Relaxed structures: ZrTi3N

One point defect at a time was put into ZrTi3N: N vacancy; Zr vacancy; Ti-on-Zr antisite. The perfect cell has 35 atoms. Its lattice was held, and the atoms relaxed.

ZrTi3N (Pm-3m), relaxed in r2SCAN:
{"group": "Pm-3m", "cell": {"a": 4.24}, "sites": [["N", "1b", 0.5, 0.5, 0.5], ["Ti", "3c", 0, 0.5, 0.5], ["Zr", "1a", 0, 0, 0]]}

ZrTi3N (Pm-3m), relaxed in PBEsol:
{"group": "Pm-3m", "cell": {"a": 4.196}, "sites": [["N", "1b", 0.5, 0.5, 0.5], ["Ti", "3c", 0, 0.5, 0.5], ["Zr", "1a", 0, 0, 0]]}

A neutral N vacancy in ZrTi3N (Pm-3m), 35-atom cell, relaxed in r2SCAN:
{"group": "R-3", "cell": {"a": 15.863, "c": 7.343}, "sites": [["N", "18f", 0.0492, 0.2435, 0.1559], ["Ti", "9e", 0, 0.5, 0], ["Ti", "18f", 0.0237, 0.6207, 0.343], ["Ti", "18f", 0.0246, 0.1269, 0.3171], ["Ti", "18f", 0.0724, 0.8558, 0.0008], ["Zr", "3a", 0, 0, 0], ["Zr", "18f", 0.0453, 0.2291, 0.6572]]}

A neutral N vacancy in ZrTi3N (Pm-3m), 35-atom cell, relaxed in PBEsol:
{"group": "R-3", "cell": {"a": 15.698, "c": 7.267}, "sites": [["N", "18f", 0.0486, 0.2414, 0.16], ["Ti", "9e", 0, 0.5, 0], ["Ti", "18f", 0.0233, 0.6202, 0.3403], ["Ti", "18f", 0.0242, 0.1243, 0.3222], ["Ti", "18f", 0.0722, 0.856, 0.0003], ["Zr", "3a", 0, 0, 0], ["Zr", "18f", 0.0461, 0.232, 0.6601]]}

A neutral Zr vacancy in ZrTi3N (Pm-3m), 35-atom cell, relaxed in r2SCAN:
{"group": "R-3", "cell": {"a": 15.863, "c": 7.343}, "sites": [["N", "3b", 0, 0, 0.5], ["N", "18f", 0.0468, 0.2343, 0.1643], ["Ti", "9e", 0, 0.5, 0], ["Ti", "18f", 0.0235, 0.1189, 0.336], ["Ti", "18f", 0.0239, 0.6184, 0.3343], ["Ti", "18f", 0.0712, 0.8575, 0.0004], ["Zr", "18f", 0.0474, 0.2397, 0.6633]]}

A neutral Zr vacancy in ZrTi3N (Pm-3m), 35-atom cell, relaxed in PBEsol:
{"group": "R-3", "cell": {"a": 15.698, "c": 7.267}, "sites": [["N", "3b", 0, 0, 0.5], ["N", "18f", 0.047, 0.2354, 0.1651], ["Ti", "9e", 0, 0.5, 0], ["Ti", "18f", 0.0236, 0.1185, 0.3342], ["Ti", "18f", 0.0237, 0.6182, 0.3347], ["Ti", "18f", 0.0709, 0.8581, 0.0002], ["Zr", "18f", 0.0475, 0.2395, 0.6636]]}

A neutral Ti-on-Zr antisite in ZrTi3N (Pm-3m), 35-atom cell, relaxed in r2SCAN:
{"group": "R-3", "cell": {"a": 15.863, "c": 7.343}, "sites": [["N", "3b", 0, 0, 0.5], ["N", "18f", 0.0475, 0.2376, 0.1662], ["Ti", "3a", 0, 0, 0], ["Ti", "9e", 0, 0.5, 0], ["Ti", "18f", 0.0229, 0.1172, 0.3296], ["Ti", "18f", 0.0231, 0.6178, 0.3367], ["Ti", "18f", 0.0699, 0.8593, 0.0012], ["Zr", "18f", 0.0476, 0.2389, 0.664]]}

A neutral Ti-on-Zr antisite in ZrTi3N (Pm-3m), 35-atom cell, relaxed in PBEsol:
{"group": "R-3", "cell": {"a": 15.698, "c": 7.267}, "sites": [["N", "3b", 0, 0, 0.5], ["N", "18f", 0.0475, 0.2377, 0.1663], ["Ti", "3a", 0, 0, 0], ["Ti", "9e", 0, 0.5, 0], ["Ti", "18f", 0.0226, 0.1172, 0.3298], ["Ti", "18f", 0.0229, 0.6176, 0.3371], ["Ti", "18f", 0.0698, 0.8593, 0.0014], ["Zr", "18f", 0.0476, 0.2389, 0.664]]}
